Pb2SnGeCl8 (P2/m)

Pb2SnGeCl8 was modelled from PbSnCl4 (R-3m; itself made from PbF2 by substitution) by replacing 50% of the Sn by Ge in an ordered pattern.

Method
Quantum ESPRESSO relaxed the cell in PBE, with GBRV 1.5 ultrasoft PBE pseudopotentials, cutoffs of 60 Ry for the orbitals and 480 Ry for the density, and Gaussian smearing of 0.02 eV. That geometry also served for the hybrid PBEsol0 (VASP). A copy was also relaxed with the machine-learned potential PET-OMat-S.

Computing times, on virtual CPUs of a shared server
Method | k-points | One run
PBE (Quantum ESPRESSO) | 5×3×3 | 3.9 min on 8 CPUs
SCAN (VASP) | 5×3×3 | not given
PBEsol0 (VASP) | 3×2×2 | not given
PET-OMat-S | n/a | under 1 s on 1 CPU
One run is the wall time to compute the 12-atom cell from scratch, at fixed geometry with those k-points, plus any analysis of its bands, orbitals and charges, which differs between methods.

A machine-learned potential finds that this structure, once disturbed, distorts and gains at least 53 meV per atom. The PBEsol0 k-mesh misses a band edge, which was reached by a step of 0.08 eV along the PBE bands. Spin-orbit coupling is left out of the properties listed below, though the crystal holds Pb.

Structure
{"space_group": "P2/m (No. 10)", "abc_angstrom": [8.459, 4.921, 8.492], "angles": [90, 109.8, 90], "sites": [["Cl", "2m", 0.3601, 0, 0.1177], ["Cl", "2n", 0.3719, 0.5, 0.6246], ["Cl", "2n", 0.1153, 0.5, 0.8791], ["Cl", "2m", 0.1156, 0, 0.3633], ["Ge", "1a", 0, 0, 0], ["Sn", "1f", 0, 0.5, 0.5], ["Pb", "1e", 0.5, 0.5, 0], ["Pb", "1g", 0.5, 0, 0.5]]}

Stability
At 0 K, PET-OMat-S finds it unstable, with imaginary vibration at the zone centre (down to 112i cm⁻¹).

Properties
Band gap (eV): PBE gives 2.62, PBEsol0 gives 4.14
Formation energy (eV/atom): PBE gives −1.009, PET-OMat-S gives −1.155
Volume per atom (Å³): PBE gives 27.71, PET-OMat-S gives 27.73
Harmonic-mean electron mass (m_e): PBE gives 0.531

In PBE the gap is indirect; the valence edge is mainly Cl p and Sn s; the conduction edge is mainly Ge p and Pb p.